Relaxed structures: NiO

In NiO, one O atom in 14 was replaced by S or As. All runs used one cell of 28 atoms, in which the atoms and the lattice relaxed.

NiO (R-3m), spin-polarized, relaxed in CAM-B3LYP (our DFT code):
{"group": "R-3m", "cell": {"a": 2.959, "c": 7.227}, "sites": [["Ni", "3a", 0, 0, 0], ["O", "3b", 0, 0, 0.5]]}

NiO (R-3m), spin-polarized, relaxed in HSE06 (our DFT code):
{"group": "R-3m", "cell": {"a": 2.953, "c": 7.217}, "sites": [["Ni", "3a", 0, 0, 0], ["O", "3b", 0, 0, 0.5]]}

S substituting for O in NiO (R-3m), 1 in 14, spin-polarized, relaxed in PBEsol (our DFT code):
{"group": "R-3", "cell": {"a": 7.812, "c": 14.334}, "sites": [["Ni", "6c", 0, 0, 0.2481], ["Ni", "18f", 0.0439, 0.235, 0.4159], ["Ni", "18f", 0.052, 0.2509, 0.9146], ["O", "3b", 0, 0, 0.5], ["O", "18f", 0.0438, 0.2324, 0.6681], ["O", "18f", 0.0587, 0.2426, 0.1664], ["S", "3a", 0, 0, 0]]}

S substituting for O in NiO (R-3m), 1 in 14, spin-polarized, relaxed in r2SCAN (VASP):
{"group": "R3", "cell": {"a": 7.897, "c": 14.56}, "sites": [["Ni", "3a", 0, 0, 0.0699], ["Ni", "3a", 0, 0, 0.5729], ["Ni", "9b", 0.0438, 0.235, 0.2373], ["Ni", "9b", 0.0507, 0.2526, 0.735], ["Ni", "9b", 0.1314, 0.7174, 0.5745], ["Ni", "9b", 0.1422, 0.7105, 0.0722], ["O", "3a", 0, 0, 0.3214], ["O", "9b", 0.043, 0.2325, 0.4889], ["O", "9b", 0.0549, 0.2418, 0.9885], ["O", "9b", 0.1439, 0.7097, 0.8206], ["O", "9b", 0.1464, 0.7215, 0.3211], ["S", "3a", 0, 0, 0.8215]]}

S substituting for O in NiO (R-3m), 1 in 14, spin-polarized, relaxed in CAM-B3LYP (our DFT code):
{"group": "R-3", "cell": {"a": 7.939, "c": 14.656}, "sites": [["Ni", "6c", 0, 0, 0.2489], ["Ni", "18f", 0.0439, 0.2349, 0.4157], ["Ni", "18f", 0.0497, 0.2537, 0.9132], ["O", "3b", 0, 0, 0.5], ["O", "18f", 0.0431, 0.2323, 0.6674], ["O", "18f", 0.054, 0.242, 0.1675], ["S", "3a", 0, 0, 0]]}

S substituting for O in NiO (R-3m), 1 in 14, spin-polarized, relaxed in HSE06 (our DFT code):
{"group": "R-3", "cell": {"a": 7.922, "c": 14.629}, "sites": [["Ni", "6c", 0, 0, 0.2487], ["Ni", "18f", 0.0437, 0.2349, 0.4157], ["Ni", "18f", 0.0501, 0.2537, 0.9132], ["O", "3b", 0, 0, 0.5], ["O", "18f", 0.043, 0.2324, 0.6675], ["O", "18f", 0.0542, 0.2418, 0.1673], ["S", "3a", 0, 0, 0]]}

As substituting for O in NiO (R-3m), 1 in 14, spin-polarized, relaxed in PBEsol (our DFT code):
{"group": "R3", "cell": {"a": 7.857, "c": 14.354}, "sites": [["As", "3a", 0, 0, 0.8215], ["Ni", "3a", 0, 0, 0.067], ["Ni", "3a", 0, 0, 0.5758], ["Ni", "9b", 0.0406, 0.2324, 0.2369], ["Ni", "9b", 0.0582, 0.2606, 0.7351], ["Ni", "9b", 0.1307, 0.7249, 0.5745], ["Ni", "9b", 0.1416, 0.7073, 0.0726], ["O", "3a", 0, 0, 0.3214], ["O", "9b", 0.0468, 0.2306, 0.4934], ["O", "9b", 0.0805, 0.2476, 0.9848], ["O", "9b", 0.1496, 0.7136, 0.816], ["O", "9b", 0.1663, 0.7471, 0.3248]]}
